Relaxed structures: Co3Pd5

In Co3Pd5, every Pd atom was replaced by Cu or Rh. Each began in the structure of Co3Pd5, and the atoms and the lattice relaxed within its symmetry.

Co3Cu5 (P4/mmm), spin-polarized, relaxed in r2SCAN (our DFT code):
{"group": "P4/mmm", "cell": {"a": 2.45, "c": 15.036}, "sites": [["Co", "1a", 0, 0, 0], ["Co", "2h", 0.5, 0.5, 0.3747], ["Cu", "1b", 0, 0, 0.5], ["Cu", "2g", 0, 0, 0.2496], ["Cu", "2h", 0.5, 0.5, 0.1246]]}

Co3Rh5 (P4/mmm), spin-polarized, relaxed in r2SCAN (our DFT code) (doubtful):
{"group": "P4/mmm", "cell": {"a": 2.676, "c": 14.565}, "sites": [["Co", "1a", 0, 0, 0], ["Co", "2h", 0.5, 0.5, 0.3777], ["Rh", "1b", 0, 0, 0.5], ["Rh", "2g", 0, 0, 0.2573], ["Rh", "2h", 0.5, 0.5, 0.1206]]}

Co3Rh5 (P4/mmm), held on the lattice of Co3Pd5, spin-polarized, relaxed in PBEsol (VASP):
{"group": "P4/mmm", "cell": {"a": 2.666, "c": 14.811}, "sites": [["Co", "1a", 0, 0, 0], ["Co", "2h", 0.5, 0.5, 0.3768], ["Rh", "1b", 0, 0, 0.5], ["Rh", "2g", 0, 0, 0.2551], ["Rh", "2h", 0.5, 0.5, 0.122]]}

Co3Rh5 (P4/mmm), held on the lattice of Co3Pd5, spin-polarized, relaxed in r2SCAN (our DFT code) (doubtful):
{"group": "P4/mmm", "cell": {"a": 2.685, "c": 15.104}, "sites": [["Co", "1a", 0, 0, 0], ["Co", "2h", 0.5, 0.5, 0.3778], ["Rh", "1b", 0, 0, 0.5], ["Rh", "2g", 0, 0, 0.2566], ["Rh", "2h", 0.5, 0.5, 0.1215]]}
